Relaxed structures: Sn3Si13

In Sn3Si13, one Si atom in 26 (site 4 of 13) was replaced by P or Ge. All runs used one cell of 32 atoms, in which the atoms and the lattice relaxed.

Sn3Si13 (Pm), relaxed in r2SCAN+SOC:
{"group": "Pm", "cell": {"a": 6.918, "b": 3.975, "c": 13.129, "beta": 90.23}, "sites": [["Si", "1a", 0.1428, 0, 0.7959], ["Si", "1a", 0.1437, 0, 0.4676], ["Si", "1a", 0.1611, 0, 0.9761], ["Si", "1a", 0.8142, 0, 0.2115], ["Si", "1a", 0.8287, 0, 0.0315], ["Si", "1a", 0.8306, 0, 0.5326], ["Si", "1a", 0.8328, 0, 0.7202], ["Si", "1b", 0.3384, 0.5, 0.0278], ["Si", "1b", 0.3564, 0.5, 0.209], ["Si", "1b", 0.6715, 0.5, 0.9684], ["Si", "1b", 0.6717, 0.5, 0.2776], ["Si", "1b", 0.686, 0.5, 0.4622], ["Si", "1b", 0.688, 0.5, 0.7871], ["Sn", "1a", 0.1642, 0, 0.2735], ["Sn", "1b", 0.3337, 0.5, 0.7337], ["Sn", "1b", 0.3362, 0.5, 0.5254]]}

Sn3Si13 (Pm), relaxed in HSEsol:
{"group": "Pm", "cell": {"a": 6.868, "b": 3.949, "c": 13.044, "beta": 90.2}, "sites": [["Si", "1a", 0.143, 0, 0.7958], ["Si", "1a", 0.1444, 0, 0.4674], ["Si", "1a", 0.1614, 0, 0.9764], ["Si", "1a", 0.814, 0, 0.2117], ["Si", "1a", 0.8286, 0, 0.0315], ["Si", "1a", 0.8305, 0, 0.5326], ["Si", "1a", 0.8326, 0, 0.7198], ["Si", "1b", 0.3385, 0.5, 0.0275], ["Si", "1b", 0.3559, 0.5, 0.2091], ["Si", "1b", 0.6716, 0.5, 0.278], ["Si", "1b", 0.6716, 0.5, 0.9682], ["Si", "1b", 0.6859, 0.5, 0.4625], ["Si", "1b", 0.6878, 0.5, 0.7868], ["Sn", "1a", 0.1639, 0, 0.2733], ["Sn", "1b", 0.3337, 0.5, 0.7336], ["Sn", "1b", 0.3364, 0.5, 0.5256]]}

Sn3Si13 (Pm), relaxed in HSE06:
{"group": "Pm", "cell": {"a": 6.911, "b": 3.969, "c": 13.115, "beta": 90.21}, "sites": [["Si", "1a", 0.1428, 0, 0.7959], ["Si", "1a", 0.144, 0, 0.4675], ["Si", "1a", 0.1612, 0, 0.9764], ["Si", "1a", 0.8141, 0, 0.2115], ["Si", "1a", 0.8287, 0, 0.0315], ["Si", "1a", 0.8307, 0, 0.5326], ["Si", "1a", 0.8327, 0, 0.7201], ["Si", "1b", 0.3386, 0.5, 0.0276], ["Si", "1b", 0.3562, 0.5, 0.209], ["Si", "1b", 0.6716, 0.5, 0.2777], ["Si", "1b", 0.6717, 0.5, 0.9683], ["Si", "1b", 0.6859, 0.5, 0.4624], ["Si", "1b", 0.6878, 0.5, 0.787], ["Sn", "1a", 0.1638, 0, 0.2733], ["Sn", "1b", 0.3337, 0.5, 0.7338], ["Sn", "1b", 0.3364, 0.5, 0.5255]]}

P substituting for Si (site 4 of 13) in Sn3Si13 (Pm), 1 in 26, relaxed in r2SCAN:
32
Lattice="0 -7.9943 0 6.8931 3.9971 -0.0054 -0.0103 3.9971 13.0577" pbc="T T T"
Si 5.783 -3.997 0.297
Si 5.785 0 0.293
Si 2.25 -6.007 0.42
Si 2.25 -1.988 0.42
Si 5.916 0 2.648
Si 5.899 3.997 2.663
Si 2.132 -1.999 2.808
Si 2.132 1.999 2.808
Sn 4.593 -1.99 3.449
Sn 4.593 1.99 3.449
Si 1.145 -3.997 3.662
Si 1.139 0 3.66
Si 1.132 -3.997 6.095
P 1.206 0 6.114
Sn 4.584 -2 6.177
Sn 4.584 2 6.177
Si 5.941 3.997 6.932
Si 2.145 -2.046 7.006
Si 5.874 0 6.967
Si 2.145 2.046 7.006
Si 2.251 -2.007 9.424
Si 2.251 2.007 9.424
Sn 5.741 0 9.508
Sn 5.78 3.997 9.489
Si 1.274 -3.997 10.287
Si 4.427 -2.011 10.322
Si 1.302 0 10.297
Si 4.427 2.011 10.322
Si 1.167 3.997 12.646
Si 1.177 0 12.659
Si 4.549 2.005 12.704
Si 4.549 5.99 12.704

P substituting for Si (site 4 of 13) in Sn3Si13 (Pm), 1 in 26, relaxed in PBEsol:
32
Lattice="0 -7.965 0 6.8833 3.9825 -0.0067 -0.013 3.9825 12.9796" pbc="T T T"
Si 5.78 -3.983 0.275
Si 5.778 0 0.273
Si 2.245 -5.988 0.421
Si 2.245 -1.977 0.421
Si 5.92 0 2.619
Si 5.91 3.983 2.636
Si 2.124 -1.991 2.799
Si 2.124 1.991 2.799
Sn 4.588 -1.985 3.409
Sn 4.588 1.985 3.409
Si 1.143 -3.983 3.643
Si 1.145 0 3.654
Si 1.12 -3.983 6.054
Sn 4.574 -1.994 6.133
P 1.206 0 6.082
Sn 4.574 1.994 6.133
Si 5.86 0 6.935
Si 5.935 3.983 6.898
Si 2.134 -2.033 6.952
Si 2.134 2.033 6.952
Si 2.243 -1.996 9.357
Si 2.243 1.996 9.357
Sn 5.776 3.983 9.449
Sn 5.732 0 9.472
Si 1.28 -3.983 10.218
Si 1.31 0 10.238
Si 4.404 -2.006 10.267
Si 4.404 2.006 10.267
Si 1.178 0 12.594
Si 4.529 1.999 12.641
Si 1.169 3.983 12.569
Si 4.529 5.966 12.641

P substituting for Si (site 4 of 13) in Sn3Si13 (Pm), 1 in 26, relaxed in r2SCAN+SOC:
32
Lattice="0 -7.9942 0 6.8919 3.9971 -0.0054 -0.0103 3.9971 13.054" pbc="T T T"
Si 5.782 -3.997 0.298
Si 5.784 0 0.294
Si 2.25 -6.006 0.42
Si 2.25 -1.988 0.42
Si 5.915 0 2.648
Si 5.899 3.997 2.663
Si 2.132 -1.999 2.807
Si 2.132 1.999 2.807
Sn 4.592 -1.991 3.449
Sn 4.592 1.991 3.449
Si 1.145 -3.997 3.661
Si 1.14 0 3.659
Si 1.132 -3.997 6.093
P 1.205 0 6.111
Sn 4.582 -2.001 6.175
Sn 4.582 2.001 6.175
Si 5.94 3.997 6.93
Si 2.143 -2.046 7.004
Si 5.871 0 6.963
Si 2.143 2.046 7.004
Si 2.251 -2.007 9.421
Si 2.251 2.007 9.421
Sn 5.74 0 9.504
Sn 5.78 3.997 9.486
Si 1.273 -3.997 10.283
Si 4.428 -2.01 10.319
Si 1.302 0 10.294
Si 4.428 2.01 10.319
Si 1.167 3.997 12.642
Si 1.176 0 12.656
Si 4.548 2.005 12.701
Si 4.548 5.99 12.701

P substituting for Si (site 4 of 13) in Sn3Si13 (Pm), 1 in 26, relaxed in HSE06:
32
Lattice="0 -7.9727 0 6.8849 3.9864 -0.0047 -0.009 3.9864 13.0566" pbc="T T T"
Si 5.771 -3.986 0.292
Si 5.772 0 0.29
Si 2.251 -5.991 0.421
Si 2.251 -1.982 0.421
Si 5.901 0 2.648
Si 5.888 3.986 2.661
Si 2.137 -1.993 2.805
Si 2.137 1.993 2.805
Sn 4.587 -1.987 3.461
Sn 4.587 1.987 3.461
Si 1.142 -3.986 3.659
Si 1.136 0 3.659
Si 1.137 -3.986 6.092
P 1.202 0 6.108
Sn 4.58 -1.994 6.185
Sn 4.58 1.994 6.185
Si 5.938 3.986 6.935
Si 2.145 -2.037 7.006
Si 5.874 0 6.972
Si 2.145 2.037 7.006
Si 2.248 -2.002 9.42
Si 2.248 2.002 9.42
Sn 5.738 0 9.513
Sn 5.776 3.986 9.49
Si 1.274 -3.986 10.287
Si 4.421 -2.007 10.318
Si 1.301 0 10.296
Si 4.421 2.007 10.318
Si 1.169 3.986 12.644
Si 1.178 0 12.659
Si 4.539 2 12.698
Si 4.539 5.972 12.698

Ge substituting for Si (site 4 of 13) in Sn3Si13 (Pm), 1 in 26, relaxed in r2SCAN:
32
Lattice="0 -7.9611 0 6.9273 3.9805 -0.0139 -0.0264 3.9805 13.1488" pbc="T T T"
Si 5.807 -3.981 0.299
Si 5.811 0 0.303
Si 2.275 -5.968 0.407
Si 2.275 -1.994 0.407
Si 5.934 0 2.671
Si 5.925 3.981 2.664
Si 2.158 -1.995 2.786
Si 2.158 1.995 2.786
Sn 4.609 -1.989 3.493
Sn 4.609 1.989 3.493
Si 1.15 0 3.636
Si 1.152 -3.981 3.677
Si 1.162 -3.981 6.147
Ge 1.164 0 6.135
Sn 4.586 -1.99 6.232
Sn 4.586 1.99 6.232
Si 5.918 0 6.99
Si 5.892 3.981 7.002
Si 2.175 -2.014 7.081
Si 2.175 2.014 7.081
Si 2.257 -1.995 9.502
Sn 5.769 0 9.542
Si 2.257 1.995 9.502
Sn 5.767 3.981 9.549
Si 1.264 -3.981 10.373
Si 4.438 -1.989 10.397
Si 1.266 0 10.361
Si 4.438 1.989 10.397
Si 1.16 0 12.726
Si 1.16 3.981 12.736
Si 4.558 1.99 12.775
Si 4.558 5.971 12.775

Ge substituting for Si (site 4 of 13) in Sn3Si13 (Pm), 1 in 26, relaxed in PBEsol:
32
Lattice="0 -7.9249 0 6.9201 3.9624 -0.0149 -0.0284 3.9624 13.0904" pbc="T T T"
Si 5.812 -3.962 0.289
Si 5.812 0 0.293
Si 2.27 -5.939 0.402
Si 2.27 -1.985 0.402
Si 5.931 3.962 2.646
Si 5.943 0 2.654
Si 2.146 -1.986 2.773
Si 2.146 1.986 2.773
Sn 4.598 -1.979 3.461
Sn 4.598 1.979 3.461
Si 1.15 0 3.624
Si 1.153 -3.962 3.668
Si 1.162 -3.962 6.117
Ge 1.164 0 6.104
Sn 4.573 -1.981 6.197
Sn 4.573 1.981 6.197
Si 5.916 0 6.959
Si 5.889 3.962 6.973
Si 2.169 -2.006 7.05
Si 2.169 2.006 7.05
Si 2.253 -1.987 9.457
Sn 5.765 0 9.504
Si 2.253 1.987 9.457
Sn 5.764 3.962 9.514
Si 1.263 -3.962 10.328
Si 1.269 0 10.315
Si 4.423 -1.98 10.36
Si 4.423 1.98 10.36
Si 1.155 0 12.671
Si 4.549 1.98 12.733
Si 1.158 3.962 12.683
Si 4.549 5.944 12.733

Ge substituting for Si (site 4 of 13) in Sn3Si13 (Pm), 1 in 26, relaxed in r2SCAN+SOC:
32
Lattice="0 -7.9607 0 6.9253 3.9804 -0.0138 -0.0262 3.9804 13.148" pbc="T T T"
Si 5.805 -3.98 0.3
Si 5.809 0 0.303
Si 2.275 -5.967 0.407
Si 2.275 -1.993 0.407
Si 5.932 0 2.672
Si 5.922 3.98 2.665
Si 2.158 -1.995 2.786
Si 2.158 1.995 2.786
Sn 4.608 -1.988 3.494
Sn 4.608 1.988 3.494
Si 1.15 0 3.636
Si 1.152 -3.98 3.677
Si 1.163 -3.98 6.147
Ge 1.163 0 6.134
Sn 4.584 -1.988 6.232
Sn 4.584 1.988 6.232
Si 5.917 0 6.99
Si 5.888 3.98 7.001
Si 2.174 -2.014 7.08
Si 2.174 2.014 7.08
Si 2.256 -1.995 9.501
Sn 5.768 0 9.541
Si 2.256 1.995 9.501
Sn 5.765 3.98 9.547
Si 1.264 -3.98 10.372
Si 4.438 -1.99 10.396
Si 1.266 0 10.36
Si 4.438 1.99 10.396
Si 1.16 0 12.725
Si 1.16 3.98 12.735
Si 4.557 1.99 12.773
Si 4.557 5.971 12.773

Ge substituting for Si (site 4 of 13) in Sn3Si13 (Pm), 1 in 26, relaxed in HSEsol:
32
Lattice="0 -7.9074 0 6.8773 3.9537 -0.0121 -0.023 3.9537 13.0616" pbc="T T T"
Si 5.763 -3.954 0.296
Si 5.768 0 0.299
Si 2.258 -5.927 0.406
Si 2.258 -1.98 0.406
Si 5.889 0 2.658
Si 5.882 3.954 2.651
Si 2.145 -1.982 2.773
Si 2.145 1.982 2.773
Sn 4.576 -1.976 3.473
Sn 4.576 1.976 3.473
Si 1.145 0 3.619
Si 1.145 -3.954 3.658
Si 1.155 -3.954 6.105
Ge 1.159 0 6.093
Sn 4.552 -1.977 6.189
Sn 4.552 1.977 6.189
Si 5.872 0 6.947
Si 2.16 -2 7.029
Si 2.16 2 7.029
Si 5.848 3.954 6.959
Si 2.243 -1.981 9.434
Si 2.243 1.981 9.434
Sn 5.734 0 9.481
Sn 5.729 3.954 9.488
Si 1.259 -3.954 10.302
Si 4.412 -1.975 10.326
Si 1.26 0 10.289
Si 4.412 1.975 10.326
Si 1.156 0 12.642
Si 4.527 1.977 12.694
Si 1.155 3.954 12.654
Si 4.527 5.931 12.694

Ge substituting for Si (site 4 of 13) in Sn3Si13 (Pm), 1 in 26, relaxed in HSE06:
32
Lattice="0 -7.9497 0 6.9196 3.9748 -0.0124 -0.0235 3.9748 13.1354" pbc="T T T"
Si 5.799 -3.975 0.298
Si 5.804 0 0.301
Si 2.272 -5.959 0.406
Si 2.272 -1.991 0.406
Si 5.927 0 2.671
Si 5.919 3.975 2.663
Si 2.158 -1.993 2.785
Si 2.158 1.993 2.785
Sn 4.604 -1.986 3.49
Sn 4.604 1.986 3.49
Si 1.151 0 3.632
Si 1.152 -3.975 3.675
Si 1.161 -3.975 6.141
Ge 1.164 0 6.129
Sn 4.58 -1.986 6.226
Sn 4.58 1.986 6.226
Si 5.911 0 6.986
Si 5.883 3.975 6.998
Si 2.174 -2.012 7.073
Si 2.174 2.012 7.073
Si 2.258 -1.992 9.492
Sn 5.769 0 9.536
Si 2.258 1.992 9.492
Sn 5.765 3.975 9.542
Si 1.267 0 10.349
Si 1.266 -3.975 10.363
Si 4.438 -1.986 10.386
Si 4.438 1.986 10.386
Si 1.162 0 12.713
Si 1.161 3.975 12.725
Si 4.554 1.987 12.765
Si 4.554 5.962 12.765
